Computed properties of PtSnS2Se (C2/m)

This crystal was built from PtGeS2Se (C2/m) by replacing Ge by Sn.

Structure relaxed by rVV10 in our DFT code. Also run on that structure: the hybrid HSE06 (our DFT code). Relaxed separately: r2SCAN+rVV10 (our DFT code).

Computing times, on virtual CPUs of a shared AMD EPYC server
Method | k-points | One run
rVV10 (our DFT code) | 10×10×4 | 69 s on 2 CPUs
r2SCAN+rVV10 (our DFT code) | 10×10×4 | 1.7 min on 2 CPUs
TASK (VASP) | 10×10×4 | not given
HSE06 (our DFT code) | 10×10×4 | 56 s on 16 CPUs
DD-RSH-CAM (our DFT code) | 5×5×2 | 1.9 min on 2 CPUs
One run is the wall time to compute the 10-atom cell from scratch, at fixed geometry with those k-points, plus any analysis of its bands, orbitals and charges, which differs between methods. One run of DD-RSH-CAM (our DFT code) leaves out the run for its permittivity.

Spin-orbit coupling is left out of the properties listed below, though the crystal holds Pt. The formation energy's elemental references include the S8 molecule. The geometry comes from the rVV10 functional, which tends to make lattice constants too large, by up to about 3%.

The crystal is monoclinic (C2/m). Its primitive cell in JSON:
{"lattice_angstrom": [[0.0, -3.7052, 0.0], [-7.6486, 1.8526, 0.2217], [3.1764, 0.0, -9.0465]], "species": ["S", "S", "S", "S", "Sn", "Sn", "Se", "Se", "Pt", "Pt"], "fractional": [[0.8668, 0.7336, 0.0039], [0.1332, 0.2664, 0.9961], [0.6744, 0.3487, 0.656], [0.3256, 0.6513, 0.344], [0.579, 0.158, 0.8192], [0.421, 0.842, 0.1808], [0.6054, 0.2107, 0.305], [0.3946, 0.7893, 0.695], [0.8719, 0.7437, 0.5116], [0.1281, 0.2563, 0.4884]]}

Property | rVV10 | HSE06 | r2SCAN+rVV10
Band gap (eV) | 0.72 | 1.66 | 1.32
Formation energy (eV/atom) | −0.387 | n/a | −0.452
Volume per atom (Å³) | 25.38 | n/a | 24.58
Bulk modulus (GPa) | n/a | n/a | 30

In rVV10 the gap is indirect; the valence edge is mainly S p and Pt d.

At 0 K, rVV10 finds no imaginary vibration at the zone centre.